K2Ba3SrCa2 (R3m)

This crystal was built from Cs2Ba3Sr3 (R3m; itself made from RbSr3 by substitution) by replacing Cs by K, then replacing 66.7% of the Sr by Ca in an ordered pattern.

Method
The geometry is from PBE (Quantum ESPRESSO, 40 Ry cutoff) under symmetry constraints. Values from the machine-learned potential PET-OMAD-S follow a separate relaxation.

Computing times, on virtual CPUs of a shared server
Method | k-points | One run
PBE (Quantum ESPRESSO) | 7×7×7 | 3 min on 8 CPUs
PET-OMAD-S | n/a | under 1 s on 1 CPU
One run is the wall time to compute the 8-atom cell from scratch, at fixed geometry with those k-points, plus any analysis of its bands, orbitals and charges, which differs between methods.

The density of states is a broadened average over interpolated bands, and can be 20% or more from the value at the Fermi level itself. The k-mesh alone can make changes of about 3% in the density of states, so its trend here is hardly resolved.

Properties
Property | PBE | PET-OMAD-S
Formation energy (eV/atom) | 0.118 | 0.100
Volume per atom (Å³) | 58.50 | 55.57
Bulk modulus (GPa) | n/a | 10
Density of states within 0.4 eV of E_F (states/eV per atom) | 1.49 | n/a

It has no band gap in PBE.

Stability
At 0 K, PET-OMAD-S finds a vibration that is very soft or unstable. In PBE it is unstable against its elements.

Structure
The crystal is trigonal (R3m). Its primitive cell in POSCAR format:
K2Ba3SrCa2
1.0
0 -3.4584 5.9902
0 -3.4584 -5.9902
11.2944 3.4584 -1.9967
Sr Ca K Ba
1 2 2 3
Direct
0.7503 0.8752 0.6255
0.498 0.249 0.747
0.5021 0.751 0.2531
0.9981 0.9991 0.9972
0.0018 0.5009 0.5027
0.2493 0.6246 0.8739
0.2507 0.1254 0.3761
0.7497 0.3748 0.1245